Relaxed structures: Li2CaI4

Films of Li2CaI4 were cut with (010) or (110) faces. Each has the bulk's composition, and bare surfaces. Indices refer to the conventional cell of the ordered crystal (C2/m). The in-plane lattice was held at the bulk's, and all atoms relaxed.

The (010) surface of Li2CaI4 (C2/m), 11.4 Å film, relaxed in HSE06:
35
Lattice="7.7717 0.0337 0 -3.4534 14.5799 0 0 0 22.0888" pbc="T T F"
I 3.678 5.488 6.242
I 0.64 9.125 6.242
I 6.708 1.858 6.342
I -2.39 12.755 6.342
Li 4.396 2.866 6.82
Ca -1.727 7.29 6.842
Li -0.078 11.748 6.82
Ca 0 0 8.556
Li 2.295 4.796 8.621
Li 2.024 9.818 8.621
I 2.601 2.038 8.689
I 1.718 12.575 8.689
I -0.394 5.498 8.841
I 4.712 9.115 8.841
I 6.525 1.629 11.044
Li 3.966 2.508 11.044
I 3.562 5.4 11.044
Ca -1.727 7.29 11.044
I 0.757 9.214 11.044
Li 0.353 12.105 11.044
I -2.207 12.984 11.044
I -0.394 5.498 13.248
I 4.712 9.115 13.248
I 2.601 2.038 13.4
I 1.718 12.575 13.4
Ca 0 0 13.532
Li 2.295 4.796 13.467
Li 2.024 9.818 13.467
Ca -1.727 7.29 15.247
Li 4.396 2.866 15.268
Li -0.078 11.748 15.268
I 6.708 1.858 15.747
I -2.39 12.755 15.747
I 3.678 5.488 15.847
I 0.64 9.125 15.847

The (010) surface of Li2CaI4 (C2/m), 11.4 Å film, relaxed in PBEsol:
35
Lattice="7.629 -0.0301 0 -3.507 14.1847 0 0 0 22.0888" pbc="T T F"
I 3.485 5.329 6.27
I 0.637 8.826 6.27
I 6.668 1.819 6.398
I -2.546 12.336 6.398
Li 4.319 2.759 6.833
Li -0.197 11.396 6.833
Ca -1.753 7.092 6.905
Ca 0 0 8.597
Li 2.154 4.604 8.628
Li 1.968 9.551 8.628
I 2.593 1.878 8.724
I 1.529 12.277 8.724
I -0.526 5.257 8.884
I 4.648 8.897 8.884
I 6.481 1.607 11.044
Li 3.928 2.455 11.044
I 3.359 5.267 11.044
Ca -1.753 7.092 11.044
I 0.763 8.888 11.044
Li 0.194 11.7 11.044
I -2.359 12.548 11.044
I -0.526 5.257 13.205
I 4.648 8.897 13.205
I 2.593 1.878 13.365
I 1.529 12.277 13.365
Ca 0 0 13.491
Li 2.154 4.604 13.461
Li 1.968 9.551 13.461
Ca -1.753 7.092 15.184
Li 4.319 2.759 15.255
Li -0.197 11.396 15.255
I 6.668 1.819 15.69
I -2.546 12.336 15.69
I 3.485 5.329 15.819
I 0.637 8.826 15.819

The (010) surface of Li2CaI4 (C2/m), 11.4 Å film, relaxed in r2SCAN:
35
Lattice="7.7704 0.0242 0 -3.47 14.4402 0 0 0 22.0888" pbc="T T F"
I 3.634 5.451 6.247
I 0.667 9.013 6.247
I 6.739 1.874 6.352
I -2.439 12.591 6.352
Li 4.383 2.823 6.795
Ca -1.735 7.22 6.843
Li -0.083 11.641 6.795
Ca 0 0 8.567
Li 2.257 4.72 8.623
Li 2.043 9.745 8.623
I 2.624 1.949 8.694
I 1.677 12.515 8.694
I -0.435 5.409 8.846
I 4.736 9.055 8.846
I 6.57 1.668 11.044
Li 3.988 2.49 11.044
I 3.519 5.37 11.044
Ca -1.735 7.22 11.044
I 0.781 9.095 11.044
Li 0.313 11.974 11.044
I -2.27 12.796 11.044
I -0.435 5.409 13.242
I 4.736 9.055 13.242
I 2.624 1.949 13.395
I 1.677 12.515 13.395
Ca 0 0 13.522
Li 2.257 4.72 13.466
Li 2.043 9.745 13.466
Ca -1.735 7.22 15.246
Li 4.383 2.823 15.293
Li -0.083 11.641 15.293
I 6.739 1.874 15.737
I -2.439 12.591 15.737
I 3.634 5.451 15.842
I 0.667 9.013 15.842
